Relaxed structures: NbWRu2O8

Biaxial strain was applied to NbWRu2O8 in the (100) plane. Positive strain is tensile. Indices refer to the conventional cell of the ordered crystal (P2/m). The atoms and the rest of the lattice relaxed, so that the only stress is the imposed one.

NbWRu2O8 (P2/m), -0.8% biaxial strain in the (100) plane, relaxed in PBE (VASP):
{"group": "P2/m", "cell": {"a": 4.88, "b": 2.891, "c": 9.561, "beta": 90.26}, "sites": [["Nb", "1c", 0, 0, 0.5], ["O", "2m", 0.2851, 0, 0.1406], ["O", "2m", 0.2988, 0, 0.6457], ["O", "2n", 0.1971, 0.5, 0.3963], ["O", "2n", 0.2022, 0.5, 0.8963], ["Ru", "2n", 0.4992, 0.5, 0.2496], ["W", "1a", 0, 0, 0]]}

NbWRu2O8 (P2/m), +0.8% biaxial strain in the (100) plane, relaxed in PBE (VASP):
{"group": "P2/m", "cell": {"a": 4.771, "b": 2.938, "c": 9.715, "beta": 90.31}, "sites": [["Nb", "1c", 0, 0, 0.5], ["O", "2m", 0.2825, 0, 0.1432], ["O", "2m", 0.2949, 0, 0.649], ["O", "2n", 0.2004, 0.5, 0.401], ["O", "2n", 0.2068, 0.5, 0.9005], ["Ru", "2n", 0.4998, 0.5, 0.2493], ["W", "1a", 0, 0, 0]]}

NbWRu2O8 (P2/m), +1.6% biaxial strain in the (100) plane, relaxed in PBE (VASP):
{"group": "P2/m", "cell": {"a": 4.709, "b": 2.961, "c": 9.792, "beta": 90.34}, "sites": [["Nb", "1c", 0, 0, 0.5], ["O", "2m", 0.2799, 0, 0.1451], ["O", "2m", 0.2918, 0, 0.6512], ["O", "2n", 0.2035, 0.5, 0.4037], ["O", "2n", 0.2104, 0.5, 0.9031], ["Ru", "2n", 0.4998, 0.5, 0.7507], ["W", "1a", 0, 0, 0]]}

NbWRu2O8 (P2/m), +1.6% biaxial strain in the (100) plane, other dimensions held, relaxed in PBE (VASP):
{"group": "P2/m", "cell": {"a": 4.826, "b": 2.961, "c": 9.792, "beta": 90.28}, "sites": [["Nb", "1c", 0, 0, 0.5], ["O", "2m", 0.2825, 0, 0.1422], ["O", "2m", 0.2954, 0, 0.6491], ["O", "2n", 0.1978, 0.5, 0.4018], ["O", "2n", 0.2043, 0.5, 0.9008], ["Ru", "2n", 0.4995, 0.5, 0.751], ["W", "1a", 0, 0, 0]]}
